Relaxed structures: CrPt

In CrPt, every Pt atom was replaced by Ni, Pd or Ir. Each began in the structure of CrPt, and the atoms and the lattice relaxed within its symmetry.

CrPt (P4/mmm), spin-polarized, relaxed in SOGGA (VASP):
{"group": "P4/mmm", "cell": {"a": 2.643, "c": 3.802}, "sites": [["Cr", "1a", 0, 0, 0], ["Pt", "1d", 0.5, 0.5, 0.5]]}

CrNi (P4/mmm), spin-polarized, relaxed in PBEsol (VASP):
{"group": "P4/mmm", "cell": {"a": 2.412, "c": 3.689}, "sites": [["Cr", "1a", 0, 0, 0], ["Ni", "1d", 0.5, 0.5, 0.5]]}

CrPd (P4/mmm), spin-polarized, unstable to distortion according to a learned potential, relaxed in SOGGA (VASP):
{"group": "P4/mmm", "cell": {"a": 2.638, "c": 3.8}, "sites": [["Cr", "1a", 0, 0, 0], ["Pd", "1d", 0.5, 0.5, 0.5]]}

CrIr (P4/mmm), spin-polarized, relaxed in PBEsol (VASP):
{"group": "P4/mmm", "cell": {"a": 2.645, "c": 3.653}, "sites": [["Cr", "1a", 0, 0, 0], ["Ir", "1d", 0.5, 0.5, 0.5]]}

CrNi (P4/mmm), held on the lattice of CrPt, spin-polarized, relaxed in PBEsol (VASP):
{"group": "P4/mmm", "cell": {"a": 2.653, "c": 3.812}, "sites": [["Cr", "1a", 0, 0, 0], ["Ni", "1d", 0.5, 0.5, 0.5]]}
